Relaxed structures: Rb2PbI4

In Rb2PbI4, every I atom was replaced by Cl or Br. Each began in the structure of Rb2PbI4, and the atoms and the lattice relaxed within its symmetry.

Rb2PbI4 (C2/m), relaxed in PBEsol (VASP):
{"group": "C2/m", "cell": {"a": 14.616, "b": 4.742, "c": 9.917, "beta": 116.82}, "sites": [["I", "4i", 0.061, 0, 0.3517], ["I", "4i", 0.1621, 0.5, 0.0576], ["Pb", "2a", 0, 0, 0], ["Rb", "4i", 0.1528, 0.5, 0.6725]]}

Rb2PbBr4 (C2/m), relaxed in PBEsol (VASP):
{"group": "C2/m", "cell": {"a": 13.657, "b": 4.481, "c": 9.216, "beta": 116.17}, "sites": [["Br", "4i", 0.0618, 0, 0.3534], ["Br", "4i", 0.1624, 0.5, 0.0596], ["Pb", "2a", 0, 0, 0], ["Rb", "4i", 0.1538, 0.5, 0.673]]}

Rb2PbBr4 (C2/m), held on the lattice of Rb2PbI4, relaxed in r2SCAN (VASP):
{"group": "C2/m", "cell": {"a": 15.057, "b": 4.811, "c": 10.081, "beta": 117.74}, "sites": [["Br", "4i", 0.0269, 0, 0.3166], ["Br", "4i", 0.1524, 0.5, 0.0754], ["Pb", "2a", 0, 0, 0], ["Rb", "4i", 0.1473, 0.5, 0.7163]]}

Rb2PbBr4 (C2/m), held on the lattice of Rb2PbI4, relaxed in PBEsol (VASP):
{"group": "C2/m", "cell": {"a": 14.616, "b": 4.743, "c": 9.917, "beta": 116.82}, "sites": [["Br", "4i", 0.0281, 0, 0.3185], ["Br", "4i", 0.1533, 0.5, 0.0736], ["Pb", "2a", 0, 0, 0], ["Rb", "4i", 0.1477, 0.5, 0.7159]]}

Rb2PbBr4 (C2/m), held on the lattice of Rb2PbI4, relaxed in HSE06 (VASP):
{"group": "C2/m", "cell": {"a": 15.579, "b": 4.788, "c": 10.101, "beta": 118.3}, "sites": [["Br", "4i", 0.0203, 0, 0.3119], ["Br", "4i", 0.1498, 0.5, 0.0814], ["Pb", "2a", 0, 0, 0], ["Rb", "4i", 0.1467, 0.5, 0.7236]]}
